Computed properties of CoIrPt4Al8 (C2/m)

This crystal was built from CoPt2Al4 (R-3m) by replacing 50% of the Co by Ir in an ordered pattern.

How was it computed?
Our DFT code relaxed the cell in r2SCAN, with our DFT code's soft PAW datasets, plane waves to 500 eV, Gaussian smearing of 0.1 eV. A copy was also relaxed with the hybrid HSE06 (our DFT code) and the machine-learned potential MACE-MPA-0.

Computing times, on virtual CPUs of a shared Intel Xeon server
Method | k-points | One run
r2SCAN (our DFT code) | 7×7×4 | 3.1 min on 2 CPUs
r2SCAN (VASP) | 7×7×4 | not given
r2SCAN+rVV10 (our DFT code) | 7×7×4 | 3.6 min on 1 CPU
HISS (our DFT code) | 7×7×4 | 3.9 min on 8 CPUs
HSE06 (our DFT code) | 7×7×4 | 2.6 min on 12 CPUs
MACE-MPA-0 | n/a | under 1 s on 1 CPU
One run is the wall time to compute the 14-atom cell from scratch, at fixed geometry with those k-points, plus any analysis of its bands, orbitals and charges, which differs between methods.

The properties listed below are for a state with no moment on Co. HSE06 tends to make a metal's bands too wide and its moments too large, so a GGA is often nearer to measurement. The density of states is a broadened average over interpolated bands, and can be 20% or more from the value at the Fermi level itself.

Where are the atoms?
The crystal is monoclinic (C2/m). Its primitive cell in extended XYZ format, in Å:
14
Lattice="4.1982 0 0 -2.0991 -1.2093 -6.8226 0 7.2664 -0.0019" pbc="T T T"
Al 2.099 6.059 -4.189
Al 0 2.423 -4.214
Al 0 -0.002 -2.636
Al 2.099 3.635 -2.61
Al 2.099 1.242 -5.915
Al 0 4.811 -5.906
Al 0 4.815 -0.91
Al 2.099 1.246 -0.919
Ir 0 0 0
Co 2.099 3.633 -0.001
Pt 2.099 6.039 -1.683
Pt 0 2.437 -1.68
Pt 0 0.018 -5.141
Pt 2.099 3.62 -5.144

What does the calculation predict?
Property | Method and value
Formation energy (eV/atom) | r2SCAN gives −0.996, HSE06 gives −1.056, MACE-MPA-0 gives −0.914
Volume per atom (Å³) | r2SCAN gives 14.87, HSE06 gives 14.79, MACE-MPA-0 gives 15.21
Bulk modulus (GPa) | MACE-MPA-0 gives 169
Density of states within 0.4 eV of E_F (states/eV per atom) | r2SCAN gives 0.17, HSE06 gives 0.13

It has no band gap in r2SCAN. It has none in HISS or HSE06 either.

What is known of its stability?
At 0 K, MACE-MPA-0 finds no imaginary vibration in a supercell of 28 atoms. Its r2SCAN energy of mixing from CoPt2Al4 and IrPt2Al4 in the R-3m structure is +4 meV/atom.